Relaxed structures: HfZrTi2N4

In HfZrTi2N4, every Ti atom was replaced by Cr, Ge or Mo. Each began in the structure of HfZrTi2N4, and the atoms and the lattice relaxed within its symmetry.

HfZrCr2N4 (Pmm2), spin-polarized, unstable to distortion according to a learned potential, relaxed in PBEsol (VASP):
{"group": "Pmm2", "cell": {"a": 2.99, "b": 5.144, "c": 5.18}, "sites": [["Cr", "1a", 0, 0, 0.3334], ["Cr", "1c", 0.5, 0, 0.8334], ["Hf", "1b", 0, 0.5, 0.6667], ["N", "2g", 0, 0.2306, 0.9965], ["N", "2h", 0.5, 0.2322, 0.5035], ["Zr", "1d", 0.5, 0.5, 0.1666]]}

HfZrMo2N4 (Pmm2), held on the lattice of HfZrTi2N4, relaxed in PBEsol (VASP):
{"group": "Pmm2", "cell": {"a": 3.036, "b": 5.241, "c": 5.263}, "sites": [["Hf", "1b", 0, 0.5, 0.668], ["Mo", "1a", 0, 0, 0.3209], ["Mo", "1c", 0.5, 0, 0.8352], ["N", "2g", 0, 0.2391, 0.9952], ["N", "2h", 0.5, 0.24, 0.508], ["Zr", "1d", 0.5, 0.5, 0.1695]]}
